Relaxed structures: BaTiO3

The amount of Hf in BaTiO3 was varied, by putting it in place of one Ti atom in cells of 40 and 20 atoms. In each cell the atoms and the lattice relaxed.

Hf substituting for Ti in BaTiO3 (P4mm), 12.5% Hf, relaxed in HSE06 (VASP):
{"group": "I4mm", "cell": {"a": 11.274, "c": 8.178}, "sites": [["Ba", "8d", 0, 0.2513, 0.0057], ["Ba", "8d", 0, 0.2522, 0.501], ["Hf", "2a", 0, 0, 0.7502], ["O", "2a", 0, 0, 0.001], ["O", "2a", 0, 0, 0.4881], ["O", "4b", 0, 0.5, 0.4846], ["O", "8c", 0.1247, 0.1247, 0.245], ["O", "8c", 0.1295, 0.1295, 0.743], ["O", "8c", 0.25, 0.25, 0.9848], ["O", "16e", 0.124, 0.3748, 0.2436], ["Ti", "2a", 0, 0, 0.2518], ["Ti", "4b", 0, 0.5, 0.2628], ["Ti", "8c", 0.249, 0.249, 0.2638]]}

Hf substituting for Ti in BaTiO3 (P4mm), 12.5% Hf, relaxed in PBEsol (Quantum ESPRESSO):
{"group": "I4mm", "cell": {"a": 11.264, "c": 8.106}, "sites": [["Ba", "8d", 0, 0.2516, 0.0041], ["Ba", "8d", 0, 0.2523, 0.5001], ["Hf", "2a", 0, 0, 0.7493], ["O", "2a", 0, 0, 0.0022], ["O", "2a", 0, 0, 0.4885], ["O", "4b", 0, 0.5, 0.4879], ["O", "8c", 0.1249, 0.1249, 0.245], ["O", "8c", 0.1294, 0.1294, 0.7433], ["O", "8c", 0.25, 0.25, 0.9879], ["O", "16e", 0.124, 0.3748, 0.244], ["Ti", "2a", 0, 0, 0.2501], ["Ti", "4b", 0, 0.5, 0.2604], ["Ti", "8c", 0.2488, 0.2488, 0.2617]]}

Hf substituting for Ti in BaTiO3 (P4mm), 12.5% Hf, relaxed in r2SCAN (VASP):
{"group": "I4mm", "cell": {"a": 11.334, "c": 8.159}, "sites": [["Ba", "8d", 0, 0.2515, 0.0041], ["Ba", "8d", 0, 0.2522, 0.4999], ["Hf", "2a", 0, 0, 0.7491], ["O", "2a", 0, 0, 0.0018], ["O", "2a", 0, 0, 0.4893], ["O", "4b", 0, 0.5, 0.4874], ["O", "8c", 0.1249, 0.1249, 0.2453], ["O", "8c", 0.1291, 0.1291, 0.7439], ["O", "8c", 0.25, 0.25, 0.4875], ["O", "16e", 0.1241, 0.3749, 0.2442], ["Ti", "2a", 0, 0, 0.2499], ["Ti", "4b", 0, 0.5, 0.2603], ["Ti", "8c", 0.2491, 0.2491, 0.2616]]}

Hf substituting for Ti in BaTiO3 (P4mm), 12.5% Hf, relaxed in LDA (VASP):
{"group": "I4mm", "cell": {"a": 11.192, "c": 7.985}, "sites": [["Ba", "8d", 0, 0.2519, 0.0027], ["Ba", "8d", 0, 0.2523, 0.4991], ["Hf", "2a", 0, 0, 0.7482], ["O", "2a", 0, 0, 0.0033], ["O", "2a", 0, 0, 0.4893], ["O", "4b", 0, 0.5, 0.4914], ["O", "8c", 0.1249, 0.1249, 0.2453], ["O", "8c", 0.1293, 0.1293, 0.7443], ["O", "8c", 0.25, 0.25, 0.9914], ["O", "16e", 0.124, 0.3749, 0.2447], ["Ti", "2a", 0, 0, 0.2485], ["Ti", "4b", 0, 0.5, 0.2568], ["Ti", "8c", 0.2487, 0.2487, 0.2584]]}

Hf substituting for Ti in BaTiO3 (P4mm), 25% Hf, relaxed in HSE06 (VASP):
{"group": "I4mm", "cell": {"a": 8.03, "c": 8.155}, "sites": [["Ba", "8c", 0.2492, 0.2492, 0.2518], ["Hf", "2a", 0, 0, 0.9986], ["O", "2a", 0, 0, 0.2514], ["O", "2a", 0, 0, 0.739], ["O", "4b", 0, 0.5, 0.2357], ["O", "8d", 0, 0.2495, 0.496], ["O", "8d", 0, 0.2572, 0.9934], ["Ti", "2a", 0, 0, 0.5009], ["Ti", "4b", 0, 0.5, 0.014]]}

Hf substituting for Ti in BaTiO3 (P4mm), 25% Hf, relaxed in PBEsol (Quantum ESPRESSO):
{"group": "I4mm", "cell": {"a": 8.016, "c": 8.115}, "sites": [["Ba", "8c", 0.2494, 0.2494, 0.2513], ["Hf", "2a", 0, 0, 0.9985], ["O", "2a", 0, 0, 0.2519], ["O", "2a", 0, 0, 0.7393], ["O", "4b", 0, 0.5, 0.2381], ["O", "8d", 0, 0.2498, 0.496], ["O", "8d", 0, 0.2571, 0.9934], ["Ti", "2a", 0, 0, 0.5001], ["Ti", "4b", 0, 0.5, 0.0127]]}

Hf substituting for Ti in BaTiO3 (P4mm), 25% Hf, relaxed in r2SCAN (VASP):
{"group": "I4mm", "cell": {"a": 8.064, "c": 8.161}, "sites": [["Ba", "8c", 0.2495, 0.2495, 0.251], ["Hf", "2a", 0, 0, 0.9983], ["O", "2a", 0, 0, 0.2516], ["O", "2a", 0, 0, 0.7399], ["O", "4b", 0, 0.5, 0.2378], ["O", "8d", 0, 0.2497, 0.4961], ["O", "8d", 0, 0.2566, 0.994], ["Ti", "2a", 0, 0, 0.4997], ["Ti", "4b", 0, 0.5, 0.0123]]}

Hf substituting for Ti in BaTiO3 (P4mm), 25% Hf, relaxed in LDA (VASP):
{"group": "I4mm", "cell": {"a": 7.961, "c": 8.021}, "sites": [["Ba", "8c", 0.2496, 0.2496, 0.2506], ["Hf", "2a", 0, 0, 0.998], ["O", "2a", 0, 0, 0.2528], ["O", "2a", 0, 0, 0.7398], ["O", "4b", 0, 0.5, 0.2409], ["O", "8d", 0, 0.2499, 0.4961], ["O", "8d", 0, 0.257, 0.9938], ["Ti", "2a", 0, 0, 0.499], ["Ti", "4b", 0, 0.5, 0.0102]]}
